Computed properties of HfZr2Nb2O10 (R-3m)

HfZr2Nb2O10 was built from HfZr2Ti2O10 (R-3m; itself made from ZrO2 by substitution) by replacing Ti by Nb.

PBE: plane-wave DFT (VASP), gave the structure
MACE-MPA-0: machine-learned potential, relaxed for itself

Computing times, on virtual CPUs of a shared server
Method | k-points | One run
PBE (VASP) | 10×10×10 | 3.4 min on 8 CPUs
MACE-MPA-0 | n/a | under 1 s on 1 CPU
One run is the wall time to compute the 15-atom cell from scratch, at fixed geometry with those k-points, plus any analysis of its bands, orbitals and charges, which differs between methods.

The density of states is a broadened average over interpolated bands, and can be 20% or more from the value at the Fermi level itself. The orbitals' densities at the program's own Fermi level add up to more than the PBE density of states. Two such values in three are over 10% too low, and some by half.

data_HfZr2Nb2O10
_symmetry_space_group_name_H-M 'R-3m'
_symmetry_Int_Tables_number 166
_cell_length_a 3.575
_cell_length_b 3.575
_cell_length_c 44.003
_cell_angle_alpha 90
_cell_angle_beta 90
_cell_angle_gamma 120
loop_
_atom_site_label
_atom_site_fract_x
_atom_site_fract_y
_atom_site_fract_z
O1 0 0 0.0515
O2 0 0 0.2482
O3 0 0 0.45
O4 0 0 0.15
O5 0 0 0.3502
Nb1 0 0 0.1007
Zr1 0 0 0.2992
Hf1 0 0 0.5

At 0 K, MACE-MPA-0 finds it unstable, with imaginary vibration in a supercell of 60 atoms (down to 179i cm⁻¹).

Property | PBE | MACE-MPA-0
Formation energy (eV/atom) | −2.959 | −3.087
Volume per atom (Å³) | 10.82 | 10.98
Bulk modulus (GPa) | n/a | 258
Density of states within 0.4 eV of E_F (states/eV per atom) | 0.52 | n/a

It has no band gap in PBE, and the states at the Fermi level are mainly Nb d.